Orthorhombic Ba2Pd2SiGe5 from first principles

This crystal was derived from BaPdSi3 (I4mm) by replacing 83.3% of the Si by Ge in an ordered pattern.

How was it computed?
Our DFT code relaxed the cell in PBEsol, with our DFT code's soft PAW datasets, plane waves to 420 eV, Gaussian smearing of 0.1 eV. A copy was also relaxed with the machine-learned potential PET-OMat-S, r2SCAN (our DFT code) and BLYP (VASP).

Computing times, on virtual CPUs of a shared AMD EPYC server
Method | k-points | One run
PBEsol (our DFT code) | 6×6×5 | 76 s on 1 CPU
BLYP (VASP) | 6×6×5 | not given
r2SCAN (our DFT code) | 6×6×5 | 68 s on 1 CPU
PET-OMat-S | n/a | under 1 s on 1 CPU
One run is the wall time to compute the 10-atom cell from scratch, at fixed geometry with those k-points, plus any analysis of its bands, orbitals and charges, which differs between methods.

The density of states is a broadened average over interpolated bands, and can be 20% or more from the value at the Fermi level itself.

Where are the atoms?
The crystal is orthorhombic (Amm2). Its primitive cell in POSCAR format:
Ba2Pd2SiGe5
1.0
-2.2609 -2.2609 5.0907
2.2609 2.2609 5.0907
-4.5142 4.5142 0
Ge Si Pd Ba
5 1 2 2
Direct
0.6052 0.6052 0
0.0028 0.4928 0.2564
0.4928 0.0028 0.7436
0.4928 0.0028 0.2564
0.0028 0.4928 0.7436
0.1044 0.1044 0.5
0.8624 0.8624 0.5
0.3554 0.3554 0
0.9994 0.9994 0
0.5035 0.5035 0.5

What is known of its stability?
At 0 K, PBEsol finds no imaginary vibration at the zone centre. Its PBEsol energy of mixing from BaPdSi3 and BaPdGe3 in the I4mm structure is +3 meV/atom.

What does the calculation predict?
Property | PBEsol | PET-OMat-S | r2SCAN | BLYP
Formation energy (eV/atom) | −0.632 | −0.542 | −0.569 | −0.479
Volume per atom (Å³) | 20.78 | 22.00 | 21.45 | 23.72
Bulk modulus (GPa) | 82 | 66 | 77 | n/a
Density of states within 0.4 eV of E_F (states/eV per atom) | 0.35 | n/a | 0.34 | 0.41
Shear modulus (GPa) | 44 | 33 | 41 | n/a
Debye temperature from elasticity (K) | 303 | 262 | 293 | n/a

It has no band gap in PBEsol.